YZn4Co (Cmmm)

This crystal was modelled from YFe5 (P6/mmm) by replacing Fe by Co, then replacing 80% of the Co by Zn in an ordered pattern.

The geometry is from r2SCAN (500 eV cutoff) under symmetry constraints. Values from the hybrid HSE06 and PBEsol follow a separate relaxation.

Computing times, on virtual CPUs of a shared AMD EPYC server
Method | k-points | One run
r2SCAN | 8×8×9 | 1.8 min on 1 CPU
PBEsol | 8×8×9 | 65 s on 1 CPU
r2SCAN+rVV10 | 8×8×9 | 72 s on 1 CPU
HSE06 | 7×7×7 | 61 s on 8 CPUs
PBEsol+DMFT (w2dynamics) | 8×8×8 | not given
One run is the wall time to compute the 6-atom cell from scratch, at fixed geometry with those k-points, plus any analysis of its bands, orbitals and charges, which differs between methods. DMFT's k-points and times are for primitive cells, which can have fewer atoms, and one run covers its bands and all the iterations of its loop.

r2SCAN tends to overstate a metal's moments. HSE06 tends to make a metal's bands too wide and its moments too large, so a GGA is often nearer to measurement. Bulk YZn4Co was computed with parallel spins. At its relaxed geometry under PBEsol, one antiparallel start ends within 15 meV per magnetic atom, so the true order is left open. That test may not hold for r2SCAN, which finds much larger moments.

Property | Method and value
Formation energy (eV/atom) | r2SCAN gives −0.262, HSE06 gives −0.294, PBEsol gives −0.258
Spin moment per atom (μB) | r2SCAN gives 0.22, HSE06 gives 0.24, PBEsol gives 0.05
Volume per atom (Å³) | r2SCAN gives 16.00, HSE06 gives 17.00, PBEsol gives 15.47
Bulk modulus (GPa) | PBEsol gives 107

It has no band gap in r2SCAN. It has none in HSE06 either. Dynamical mean-field theory (PBEsol+DMFT in w2dynamics; U = 7.3 eV and J = 0.88 eV on Co d) describes the paramagnet at 600 K. Such results depend on U and J. The paramagnet is a Fermi liquid. It has a mass enhancement of 1.4 and no large unscreened d moment.

At 0 K, r2SCAN finds no imaginary vibration at the zone centre, though HSE06 finds it unstable against strain. Its r2SCAN energy of mixing from YCo5 and YZn5 in the P6/mmm structure is +37 meV/atom.

data_YZn4Co
_symmetry_space_group_name_H-M 'Cmmm'
_symmetry_Int_Tables_number 65
_cell_length_a 5.269
_cell_length_b 8.974
_cell_length_c 4.061
_cell_angle_alpha 90
_cell_angle_beta 90
_cell_angle_gamma 90
loop_
_atom_site_label
_atom_site_fract_x
_atom_site_fract_y
_atom_site_fract_z
Zn1 0 0.3443 0
Zn2 0.25 0.25 0.5
Co1 0 0.5 0.5
Y1 0 0 0